Relaxed structures: B2S2O9

In B2S2O9, every O atom was replaced by Se or Te. Each began in the structure of B2S2O9, and the atoms and the lattice relaxed within its symmetry.

B2S2O9 (C2), relaxed in r2SCAN+D4 (VASP):
{"group": "C2", "cell": {"a": 7.772, "b": 4.166, "c": 8.428, "beta": 94.95}, "sites": [["B", "4c", 0.0016, 0.0001, 0.8527], ["O", "2a", 0, 0.8578, 0], ["O", "4c", 0.0371, 0.7649, 0.7247], ["O", "4c", 0.1308, 0.2677, 0.859], ["O", "4c", 0.1668, 0.1579, 0.2094], ["O", "4c", 0.1683, 0.3531, 0.5778], ["S", "4c", 0.1675, 0.4988, 0.7273]]}

B2S2O9 (C2), relaxed in SCAN+rVV10 (VASP):
{"group": "C2", "cell": {"a": 7.758, "b": 4.152, "c": 8.37, "beta": 95.07}, "sites": [["B", "4c", 0.0016, 0.0002, 0.8518], ["O", "2a", 0, 0.8572, 0], ["O", "4c", 0.0369, 0.7653, 0.7231], ["O", "4c", 0.131, 0.2679, 0.8587], ["O", "4c", 0.1668, 0.1587, 0.2104], ["O", "4c", 0.1681, 0.3519, 0.576], ["S", "4c", 0.1675, 0.4988, 0.7259]]}

B2S2O9 (C2), relaxed in HSE06+D3(BJ) (our DFT code):
{"group": "C2", "cell": {"a": 7.759, "b": 4.167, "c": 8.637, "beta": 94.71}, "sites": [["B", "4c", 0.0017, 0.9999, 0.8562], ["O", "2a", 0, 0.8589, 0], ["O", "4c", 0.0382, 0.7652, 0.7327], ["O", "4c", 0.1301, 0.2668, 0.8616], ["O", "4c", 0.1662, 0.1553, 0.2037], ["O", "4c", 0.1693, 0.356, 0.588], ["S", "4c", 0.168, 0.4987, 0.7345]]}

B2S2Te9 (C2), relaxed in rVV10 (our DFT code):
{"group": "C2", "cell": {"a": 12.282, "b": 5.783, "c": 12.286, "beta": 116.08}, "sites": [["B", "4c", 0.0162, 0.0601, 0.1474], ["S", "4c", 0.1693, 0.4327, 0.725], ["Te", "2a", 0, 0.7963, 0], ["Te", "4c", 0.0205, 0.9008, 0.3195], ["Te", "4c", 0.1557, 0.2914, 0.9293], ["Te", "4c", 0.1906, 0.2631, 0.1942], ["Te", "4c", 0.2267, 0.1251, 0.5226]]}

B2S2Te9 (C2), relaxed in r2SCAN+D4 (VASP):
{"group": "C2", "cell": {"a": 12.13, "b": 5.721, "c": 12.316, "beta": 116.47}, "sites": [["B", "4c", 0.0166, 0.065, 0.1456], ["S", "4c", 0.1726, 0.4278, 0.7339], ["Te", "2a", 0, 0.8021, 0], ["Te", "4c", 0.0231, 0.904, 0.3157], ["Te", "4c", 0.1574, 0.2958, 0.9322], ["Te", "4c", 0.1938, 0.2617, 0.1929], ["Te", "4c", 0.2263, 0.1159, 0.5159]]}

B2S2Te9 (C2), relaxed in HSE06+D3(BJ) (our DFT code):
{"group": "C2", "cell": {"a": 11.718, "b": 5.556, "c": 11.743, "beta": 114.12}, "sites": [["B", "4c", 0.0099, 0.0666, 0.1485], ["S", "4c", 0.1787, 0.4369, 0.7247], ["Te", "2a", 0, 0.7979, 0], ["Te", "4c", 0.0169, 0.8967, 0.3241], ["Te", "4c", 0.1649, 0.3003, 0.9271], ["Te", "4c", 0.1851, 0.2766, 0.1914], ["Te", "4c", 0.2252, 0.0954, 0.5191]]}
